Crystal record: TaNb3Zn12 (P-6m2)

TaNb3Zn12 was derived from TaAu3 (P-6m2) by replacing Au by Zn, then replacing 75% of the Ta by Nb in an ordered pattern.

Our DFT code relaxed the cell in r2SCAN, with our DFT code's soft PAW datasets, plane waves to 500 eV, Gaussian smearing of 0.1 eV. A copy was also relaxed with the hybrid HSE06 (our DFT code), PBEsol (our DFT code) and the machine-learned potential SevenNet-l3i5.

Computing times, on virtual CPUs of a shared AMD EPYC server
Method | k-points | One run
r2SCAN (our DFT code) | 6×6×4 | 90 s on 1 CPU
r2SCAN (GPAW) | 6×6×4 | not given
PBEsol (our DFT code) | 6×6×4 | 53 s on 1 CPU
r2SCAN+D3(BJ)-ATM+SOC (our DFT code) | 6×6×4 | 1.8 min on 2 CPUs
HSE06 (our DFT code) | 6×6×4 | 70 s on 8 CPUs
SevenNet-l3i5 | n/a | under 1 s on 1 CPU
One run is the wall time to compute the 16-atom cell from scratch, at fixed geometry with those k-points, plus any analysis of its bands, orbitals and charges, which differs between methods.

A machine-learned potential finds that this structure, once disturbed, distorts and gains at least 86 meV per atom. HSE06 tends to make a metal's bands too wide and its moments too large, so a GGA is often nearer to measurement. The density of states is a broadened average over interpolated bands, and can be 20% or more from the value at the Fermi level itself.

The crystal is hexagonal (P-6m2). Its primitive cell in POSCAR format:
TaNb3Zn12
1.0
5.6604 0 0
-2.8302 4.9021 0
0 0 8.9084
Nb Ta Zn
3 1 12
Direct
0.9999 0.0001 0
0.9999 0.4999 0
0.5001 0.0001 0
0.5 0.5 0
0.9997 0.0003 0.5
0.9997 0.4994 0.5
0.5006 0.0003 0.5
0.5 0.5 0.5
0.167 0.3335 0.2624
0.1667 0.8333 0.2634
0.6665 0.3335 0.2624
0.6665 0.833 0.2624
0.167 0.3335 0.7376
0.1667 0.8333 0.7366
0.6665 0.3335 0.7376
0.6665 0.833 0.7376

At 0 K, PBEsol finds it unstable, with imaginary vibration at the zone centre (down to 30i cm⁻¹). In r2SCAN it is unstable against its elements.

Method | Formation energy (eV/atom) | Volume per atom (Å³) | Bulk modulus (GPa) | Density of states within 0.4 eV of E_F (states/eV per atom)
r2SCAN | 0.042 | 15.45 | n/a | 0.53
HSE06 | 0.038 | 15.92 | n/a | 0.48
PBEsol | 0.045 | 15.14 | n/a | 0.55
SevenNet-l3i5 | −0.004 | 15.93 | 85 | n/a

It has no band gap in r2SCAN. It has none in HSE06 either.